Relaxed structures: Zr3NbTi2Ge4

Biaxial strain was applied to Zr3NbTi2Ge4 in the (100) plane. Positive strain is tensile. Indices refer to the conventional cell of the ordered crystal (Amm2). On the tetragonal axes of the simpler crystal in which Nb and Zr aren't told apart, (100) is of the type {001}. The atoms and the rest of the lattice relaxed, so that the only stress is the imposed one.

Zr3NbTi2Ge4 (Amm2), -1.6% biaxial strain in the (100) plane, relaxed in r2SCAN (VASP):
{"group": "Amm2", "cell": {"a": 3.784, "b": 9.674, "c": 9.608}, "sites": [["Ge", "2b", 0.5, 0, 0.3688], ["Ge", "2b", 0.5, 0, 0.6366], ["Ge", "4e", 0.5, 0.1304, 0.9969], ["Nb", "2a", 0, 0, 0.8289], ["Ti", "4e", 0.5, 0.2485, 0.7498], ["Zr", "2a", 0, 0, 0.1688], ["Zr", "4d", 0, 0.1721, 0.5018]]}

Zr3NbTi2Ge4 (Amm2), -1.6% biaxial strain in the (100) plane, relaxed in PBEsol (VASP):
{"group": "Amm2", "cell": {"a": 3.745, "b": 9.612, "c": 9.536}, "sites": [["Ge", "2b", 0.5, 0, 0.3688], ["Ge", "2b", 0.5, 0, 0.6367], ["Ge", "4e", 0.5, 0.1305, 0.9966], ["Nb", "2a", 0, 0, 0.8291], ["Ti", "4e", 0.5, 0.249, 0.7496], ["Zr", "2a", 0, 0, 0.1691], ["Zr", "4d", 0, 0.1723, 0.5019]]}

Zr3NbTi2Ge4 (Amm2), -0.8% biaxial strain in the (100) plane, relaxed in r2SCAN (VASP):
{"group": "Amm2", "cell": {"a": 3.756, "b": 9.753, "c": 9.686}, "sites": [["Ge", "2b", 0.5, 0, 0.1313], ["Ge", "2b", 0.5, 0, 0.8632], ["Ge", "4e", 0.5, 0.1303, 0.5035], ["Nb", "2a", 0, 0, 0.6705], ["Ti", "4e", 0.5, 0.2484, 0.7501], ["Zr", "2a", 0, 0, 0.3313], ["Zr", "4d", 0, 0.1717, 0.9982]]}

Zr3NbTi2Ge4 (Amm2), -0.8% biaxial strain in the (100) plane, relaxed in PBEsol (VASP):
{"group": "Amm2", "cell": {"a": 3.717, "b": 9.69, "c": 9.613}, "sites": [["Ge", "2b", 0.5, 0, 0.1311], ["Ge", "2b", 0.5, 0, 0.8632], ["Ge", "4e", 0.5, 0.1304, 0.5038], ["Nb", "2a", 0, 0, 0.6704], ["Ti", "4e", 0.5, 0.249, 0.7503], ["Zr", "2a", 0, 0, 0.331], ["Zr", "4d", 0, 0.1718, 0.9981]]}

Zr3NbTi2Ge4 (Amm2), +0.8% biaxial strain in the (100) plane, relaxed in r2SCAN (VASP):
{"group": "Amm2", "cell": {"a": 3.702, "b": 9.91, "c": 9.842}, "sites": [["Ge", "2b", 0.5, 0, 0.1315], ["Ge", "2b", 0.5, 0, 0.8627], ["Ge", "4e", 0.5, 0.1301, 0.5043], ["Nb", "2a", 0, 0, 0.6694], ["Ti", "4e", 0.5, 0.2482, 0.7499], ["Zr", "2a", 0, 0, 0.3316], ["Zr", "4d", 0, 0.1707, 0.9982]]}

Zr3NbTi2Ge4 (Amm2), +0.8% biaxial strain in the (100) plane, relaxed in PBEsol (VASP):
{"group": "Amm2", "cell": {"a": 3.661, "b": 9.847, "c": 9.768}, "sites": [["Ge", "2b", 0.5, 0, 0.3687], ["Ge", "2b", 0.5, 0, 0.6374], ["Ge", "4e", 0.5, 0.1303, 0.9955], ["Nb", "2a", 0, 0, 0.8306], ["Ti", "4e", 0.5, 0.2487, 0.7499], ["Zr", "2a", 0, 0, 0.1686], ["Zr", "4d", 0, 0.171, 0.502]]}

Zr3NbTi2Ge4 (Amm2), +1.6% biaxial strain in the (100) plane, relaxed in r2SCAN (VASP):
{"group": "Amm2", "cell": {"a": 3.676, "b": 9.989, "c": 9.92}, "sites": [["Ge", "2b", 0.5, 0, 0.1318], ["Ge", "2b", 0.5, 0, 0.8622], ["Ge", "4e", 0.5, 0.1302, 0.5047], ["Nb", "2a", 0, 0, 0.6689], ["Ti", "4e", 0.5, 0.248, 0.7497], ["Zr", "2a", 0, 0, 0.3319], ["Zr", "4d", 0, 0.1703, 0.9982]]}

Zr3NbTi2Ge4 (Amm2), +1.6% biaxial strain in the (100) plane, relaxed in PBEsol (VASP):
{"group": "Amm2", "cell": {"a": 3.632, "b": 9.925, "c": 9.846}, "sites": [["Ge", "2b", 0.5, 0, 0.3685], ["Ge", "2b", 0.5, 0, 0.6377], ["Ge", "4e", 0.5, 0.1304, 0.9952], ["Nb", "2a", 0, 0, 0.831], ["Ti", "4e", 0.5, 0.2486, 0.75], ["Zr", "2a", 0, 0, 0.1684], ["Zr", "4d", 0, 0.1706, 0.502]]}

Zr3NbTi2Ge4 (Amm2), +1.6% biaxial strain in the (100) plane, other dimensions held, relaxed in r2SCAN (VASP):
{"group": "Amm2", "cell": {"a": 3.729, "b": 9.989, "c": 9.92}, "sites": [["Ge", "2b", 0.5, 0, 0.132], ["Ge", "2b", 0.5, 0, 0.8621], ["Ge", "4e", 0.5, 0.1304, 0.5044], ["Nb", "2a", 0, 0, 0.6691], ["Ti", "4e", 0.5, 0.248, 0.7498], ["Zr", "2a", 0, 0, 0.3321], ["Zr", "4d", 0, 0.1704, 0.9982]]}

Zr3NbTi2Ge4 (Amm2), +1.6% biaxial strain in the (100) plane, other dimensions held, relaxed in PBEsol (VASP):
{"group": "Amm2", "cell": {"a": 3.689, "b": 9.925, "c": 9.846}, "sites": [["Ge", "2b", 0.5, 0, 0.3683], ["Ge", "2b", 0.5, 0, 0.6379], ["Ge", "4e", 0.5, 0.1306, 0.9954], ["Nb", "2a", 0, 0, 0.831], ["Ti", "4e", 0.5, 0.2486, 0.7499], ["Zr", "2a", 0, 0, 0.1682], ["Zr", "4d", 0, 0.1706, 0.502]]}
